Relaxed structures: NpOI

Sheets with different numbers of (001) layers were taken from layered NpOI, stacked as in the bulk. Each sheet stands free in vacuum, and its atoms and in-plane lattice relaxed.

NpOI (P4/nmm), spin-polarized, relaxed in rVV10:
{"group": "P4/nmm", "origin": 2, "cell": {"a": 4.064, "c": 9.076}, "sites": [["I", "2c", 0.25, 0.25, 0.3328], ["Np", "2c", 0.25, 0.25, 0.8708], ["O", "2a", 0.25, 0.75, 0]]}

NpOI (P4/nmm), spin-polarized, relaxed in r2SCAN+D3(BJ):
{"group": "P4/nmm", "origin": 2, "cell": {"a": 4.076, "c": 8.932}, "sites": [["I", "2c", 0.25, 0.25, 0.3288], ["Np", "2c", 0.25, 0.25, 0.8724], ["O", "2a", 0.25, 0.75, 0]]}

A sheet of NpOI (P4/nmm), 1 layer, spin-polarized, relaxed in rVV10:
6
Lattice="4.0525 0 0 0 4.0525 0 0 0 19.0403" pbc="T T F"
I 2.026 0 6.471
Np 0 2.026 8.341
O 0 0 9.52
O 2.026 2.026 9.52
Np 2.026 0 10.699
I 0 2.026 12.569

A sheet of NpOI (P4/nmm), 1 layer, spin-polarized, relaxed in r2SCAN+D3(BJ):
6
Lattice="4.0659 0 0 0 4.0659 0 0 0 19.0403" pbc="T T F"
I 2.033 0 6.545
Np 0 2.033 8.372
O 0 0 9.52
O 2.033 2.033 9.52
Np 2.033 0 10.668
I 0 2.033 12.496

A sheet of NpOI (P4/nmm), 2 layers, spin-polarized, relaxed in rVV10:
12
Lattice="4.0577 0 0 0 4.0577 0 0 0 28.1164" pbc="T T F"
I 2.029 0 6.467
Np 0 2.029 8.336
O 0 0 9.509
O 2.029 2.029 9.509
Np 2.029 0 10.687
I 0 2.029 12.536
I 2.029 0 15.58
Np 0 2.029 17.429
O 0 0 18.607
O 2.029 2.029 18.607
Np 2.029 0 19.781
I 0 2.029 21.649

A sheet of NpOI (P4/nmm), 2 layers, spin-polarized, relaxed in r2SCAN+D3(BJ):
12
Lattice="4.07 0 0 0 4.07 0 0 0 28.1164" pbc="T T F"
I 2.035 0 6.601
Np 0 2.035 8.428
O 0 0 9.57
O 2.035 2.035 9.57
Np 2.035 0 10.716
I 0 2.035 12.517
I 2.035 0 15.599
Np 0 2.035 17.4
O 0 0 18.547
O 2.035 2.035 18.547
Np 2.035 0 19.689
I 0 2.035 21.516

A sheet of NpOI (P4/nmm), 3 layers, spin-polarized, relaxed in rVV10:
18
Lattice="4.06 0 0 0 4.06 0 0 0 37.1926" pbc="T T F"
I 2.03 0 6.455
Np 0 2.03 8.323
O 0 0 9.495
O 2.03 2.03 9.495
Np 2.03 0 10.673
I 0 2.03 12.522
I 2.03 0 15.571
Np 0 2.03 17.422
O 0 0 18.596
O 2.03 2.03 18.596
Np 2.03 0 19.771
I 0 2.03 21.621
I 2.03 0 24.67
Np 0 2.03 26.52
O 0 0 27.697
O 2.03 2.03 27.697
Np 2.03 0 28.869
I 0 2.03 30.738

A sheet of NpOI (P4/nmm), 3 layers, spin-polarized, relaxed in r2SCAN+D3(BJ):
18
Lattice="4.0716 0 0 0 4.0716 0 0 0 37.1926" pbc="T T F"
I 2.036 0 6.666
Np 0 2.036 8.492
O 0 0 9.634
O 2.036 2.036 9.634
Np 2.036 0 10.779
I 0 2.036 12.579
I 2.036 0 15.653
Np 0 2.036 17.454
O 0 0 18.596
O 2.036 2.036 18.596
Np 2.036 0 19.739
I 0 2.036 21.539
I 2.036 0 24.614
Np 0 2.036 26.413
O 0 0 27.559
O 2.036 2.036 27.559
Np 2.036 0 28.7
I 0 2.036 30.527
